Relaxed structures: Zr3Nb5C4N4

One point defect at a time was put into Zr3Nb5C4N4: N vacancy (site 1 of 4); C-on-N antisite (site 2 of 4); Zr vacancy (next to 4 C and 2 N). The perfect cell has 32 atoms. Its lattice was held, and the atoms relaxed.

Zr3Nb5C4N4 (P1), relaxed in r2SCAN:
32
Lattice="0 -6.231 0 6.0654 -1.5578 -0.1527 1.5937 1.5578 9.6902" pbc="T T T"
N 6.041 -4.673 -0.137
N 6.041 -1.557 -0.137
Nb 4.423 -6.232 0.07
Nb 4.423 -3.116 0.07
N 2.479 -6.231 1.196
N 2.479 -3.116 1.196
C 4.956 -6.232 2.238
Nb 0.459 -3.112 2.183
C 4.956 -3.116 2.238
Nb 0.459 0.004 2.183
Nb 3.399 -4.675 2.572
Nb 3.399 -1.56 2.572
N 1.398 -4.674 3.553
N 1.398 -1.558 3.553
Zr 5.459 -6.231 4.505
Zr 5.459 -3.116 4.505
C 3.768 -4.674 4.747
C 3.768 -1.558 4.747
Nb 2.253 -3.116 5.012
Nb 2.253 0 5.012
C 6.364 -4.673 5.961
C 6.364 -1.558 5.961
Zr 4.317 -4.673 7.01
Zr 4.317 -1.558 7.01
N 2.661 -3.116 7.238
N 2.661 0 7.238
Nb 7.117 -6.23 7.289
Nb 7.117 -3.115 7.289
C 5.222 -3.116 8.431
C 5.222 0 8.431
Zr 3.192 -3.114 9.51
Zr 3.192 0.001 9.51

Zr3Nb5C4N4 (P1), relaxed in PBEsol:
32
Lattice="0 -6.1911 0 6.0192 -1.5478 -0.1628 1.5634 1.5478 9.6078" pbc="T T T"
N 5.988 -4.643 -0.138
N 5.988 -1.548 -0.138
Nb 4.395 -6.192 0.069
Nb 4.395 -3.096 0.069
N 2.462 -6.191 1.181
N 2.462 -3.096 1.181
C 4.917 -6.191 2.218
Nb 0.461 -3.094 2.17
C 4.917 -3.096 2.218
Nb 0.461 0.002 2.17
Nb 3.362 -4.645 2.536
Nb 3.362 -1.549 2.536
N 1.383 -4.643 3.524
N 1.383 -1.548 3.524
Zr 5.41 -6.192 4.46
Zr 5.41 -3.096 4.46
C 3.73 -4.644 4.694
C 3.73 -1.548 4.694
Nb 2.22 -3.095 4.965
Nb 2.22 0 4.965
C 6.303 -4.644 5.904
C 6.303 -1.548 5.904
Zr 4.265 -4.643 6.938
Zr 4.265 -1.548 6.938
Nb 7.055 -6.19 7.227
N 2.621 -3.096 7.165
Nb 7.055 -3.094 7.227
N 2.621 0 7.165
C 5.168 -3.096 8.351
C 5.168 0 8.351
Zr 3.15 -3.095 9.412
Zr 3.15 0.001 9.412

A neutral N vacancy (site 1 of 4) in Zr3Nb5C4N4 (P1), 32-atom cell, relaxed in r2SCAN:
31
Lattice="0 -6.231 0 6.0654 -1.5578 -0.1527 1.5937 1.5578 9.6902" pbc="T T T"
N 6.028 -4.67 -0.149
Nb 4.372 -6.184 0.078
Nb 4.41 -3.16 0.082
N 2.428 -6.227 1.161
N 2.459 -3.119 1.192
C 4.939 -6.23 2.235
Nb 0.43 -3.117 2.161
C 4.947 -3.115 2.237
Nb 0.447 0.013 2.248
Nb 3.367 -4.673 2.576
Nb 3.393 -1.56 2.55
N 1.395 -4.656 3.555
N 1.409 -1.579 3.551
Zr 5.462 -6.23 4.5
Zr 5.455 -3.116 4.491
C 3.769 -4.677 4.746
C 3.776 -1.554 4.747
Nb 2.257 -3.103 5.016
Nb 2.264 -0.015 5.014
C 6.374 -4.673 5.956
C 6.381 -1.558 5.959
Zr 4.33 -4.677 7.017
Zr 4.339 -1.553 7.008
N 2.667 -3.117 7.232
N 2.687 -0.002 7.24
Nb 7.136 -6.236 7.267
Nb 7.135 -3.115 7.307
C 5.2 -3.113 8.433
C 5.321 0 8.484
Zr 3.177 -3.107 9.495
Zr 3.232 -0.017 9.499

A neutral N vacancy (site 1 of 4) in Zr3Nb5C4N4 (P1), 32-atom cell, relaxed in PBEsol:
31
Lattice="0 -6.1911 0 6.0192 -1.5478 -0.1628 1.5634 1.5478 9.6078" pbc="T T T"
N 5.976 -4.64 -0.152
Nb 4.343 -6.147 0.074
Nb 4.378 -3.136 0.078
N 2.412 -6.186 1.148
N 2.447 -3.101 1.178
Nb 0.432 -3.097 2.148
C 4.904 -6.192 2.212
C 4.91 -3.094 2.213
Nb 0.459 0.01 2.238
Nb 3.334 -4.644 2.542
Nb 3.361 -1.549 2.515
N 1.383 -4.625 3.53
N 1.395 -1.568 3.522
Zr 5.406 -3.098 4.447
Zr 5.412 -6.188 4.455
C 3.733 -4.648 4.695
C 3.738 -1.544 4.694
Nb 2.226 -3.084 4.971
Nb 2.23 -0.014 4.967
C 6.312 -4.643 5.897
C 6.316 -1.549 5.899
Zr 4.276 -4.647 6.947
Zr 4.282 -1.542 6.937
Nb 7.065 -6.196 7.198
N 2.625 -3.098 7.163
Nb 7.066 -3.094 7.245
N 2.639 -0.001 7.169
C 5.143 -3.092 8.353
C 5.259 0 8.398
Zr 3.139 -3.086 9.403
Zr 3.19 -0.018 9.406

A neutral C-on-N antisite (site 2 of 4) in Zr3Nb5C4N4 (P1), 32-atom cell, relaxed in r2SCAN:
32
Lattice="0 -6.231 0 6.0654 -1.5578 -0.1527 1.5937 1.5578 9.6902" pbc="T T T"
N 6.034 -4.678 -0.12
N 6.039 -1.551 -0.116
Nb 4.419 -6.236 0.077
Nb 4.416 -3.112 0.076
N 2.478 -6.224 1.197
N 2.476 -3.123 1.193
C 4.958 -6.234 2.244
Nb 0.449 -3.115 2.178
C 4.955 -3.115 2.241
Nb 0.455 0.009 2.19
Nb 3.401 -4.673 2.571
Nb 3.397 -1.562 2.566
N 1.397 -4.661 3.544
N 1.398 -1.572 3.54
Zr 5.472 -6.234 4.514
Zr 5.477 -3.112 4.508
C 3.773 -4.67 4.736
C 3.771 -1.563 4.733
Nb 2.256 -3.114 5
Nb 2.275 -0.002 5.014
C 6.374 -4.673 5.941
C 6.37 -1.559 5.958
Zr 4.302 -4.669 6.998
Zr 4.309 -1.563 7.001
N 2.663 -3.116 7.233
C 2.643 0 7.219
Nb 7.127 -6.221 7.304
Nb 7.139 -3.124 7.311
C 5.225 -0.003 8.45
C 5.216 -3.113 8.453
Zr 3.191 -3.116 9.51
Zr 3.163 0.003 9.494

A neutral C-on-N antisite (site 2 of 4) in Zr3Nb5C4N4 (P1), 32-atom cell, relaxed in PBEsol:
32
Lattice="0 -6.1911 0 6.0192 -1.5478 -0.1628 1.5634 1.5478 9.6078" pbc="T T T"
N 5.98 -4.647 -0.125
N 5.984 -1.542 -0.121
Nb 4.387 -6.196 0.075
Nb 4.385 -3.092 0.073
N 2.46 -6.185 1.182
N 2.458 -3.102 1.179
C 4.918 -6.193 2.222
Nb 0.452 -3.095 2.167
C 4.917 -3.094 2.219
Nb 0.457 0.007 2.177
Nb 3.364 -4.643 2.534
Nb 3.361 -1.552 2.53
N 1.384 -4.632 3.515
N 1.384 -1.56 3.511
Zr 5.423 -6.195 4.469
Zr 5.428 -3.093 4.463
C 3.736 -4.64 4.684
C 3.734 -1.552 4.682
Nb 2.224 -3.094 4.954
Nb 2.241 -0.002 4.958
C 6.312 -4.643 5.886
C 6.316 -1.549 5.903
Zr 4.253 -4.638 6.929
Zr 4.262 -1.554 6.932
C 2.602 0 7.146
Nb 7.062 -6.178 7.242
N 2.623 -3.096 7.159
Nb 7.073 -3.107 7.248
C 5.162 -3.094 8.371
C 5.166 -0.002 8.368
Zr 3.147 -3.096 9.413
Zr 3.122 0.003 9.405

A neutral Zr vacancy (next to 4 C and 2 N) in Zr3Nb5C4N4 (P1), 32-atom cell, relaxed in r2SCAN:
31
Lattice="0 -6.231 0 6.0654 -1.5578 -0.1527 1.5937 1.5578 9.6902" pbc="T T T"
N 6.067 -1.555 -0.126
N 0.013 -3.113 0
Nb 4.422 -3.12 0.031
Nb 4.446 -6.225 0.098
N 2.48 -6.226 1.179
N 2.477 -3.119 1.158
Nb 0.436 -3.106 2.158
C 4.956 -3.118 2.244
Nb 0.446 -0.007 2.162
C 4.96 -6.227 2.267
Nb 3.378 -4.67 2.579
Nb 3.397 -1.563 2.559
N 1.386 -4.669 3.543
N 1.374 -1.562 3.53
Zr 5.469 -6.264 4.573
Zr 5.452 -3.084 4.576
C 3.748 -1.565 4.722
C 3.758 -4.672 4.768
Nb 2.267 -3.092 5.031
Nb 2.291 -0.026 5.011
C 6.339 -4.674 5.981
C 6.394 -1.563 5.953
Zr 4.266 -4.668 7.022
N 2.611 -3.183 7.243
N 2.628 0.063 7.246
Nb 7.083 -6.255 7.31
Nb 7.147 -3.097 7.295
C 5.263 -3.144 8.481
C 5.25 0.029 8.504
Zr 3.215 -3.1 9.39
Zr 3.221 -0.005 9.42

A neutral Zr vacancy (next to 4 C and 2 N) in Zr3Nb5C4N4 (P1), 32-atom cell, relaxed in PBEsol:
31
Lattice="0 -6.1911 0 6.0192 -1.5478 -0.1628 1.5634 1.5478 9.6078" pbc="T T T"
N 6.018 -4.639 -0.152
N 6.006 -1.548 -0.134
Nb 4.386 -3.1 0.034
Nb 4.412 -6.187 0.094
N 2.464 -6.186 1.161
N 2.46 -3.099 1.15
C 4.921 -6.189 2.246
Nb 0.448 -3.089 2.15
C 4.918 -3.097 2.223
Nb 0.456 -0.004 2.151
Nb 3.348 -4.641 2.539
Nb 3.363 -1.552 2.524
N 1.377 -4.641 3.518
N 1.369 -1.551 3.508
Zr 5.415 -6.221 4.521
Zr 5.404 -3.068 4.521
C 3.726 -4.643 4.712
C 3.713 -1.554 4.687
Nb 2.231 -3.079 4.982
Nb 2.249 -0.018 4.962
C 6.282 -4.643 5.92
C 6.321 -1.554 5.905
Zr 4.22 -4.639 6.951
Nb 7.02 -6.208 7.243
N 2.578 -3.15 7.167
Nb 7.082 -3.082 7.231
N 2.589 0.052 7.168
C 5.204 -3.118 8.387
C 5.188 0.023 8.406
Zr 3.171 -3.08 9.306
Zr 3.174 -0.006 9.331
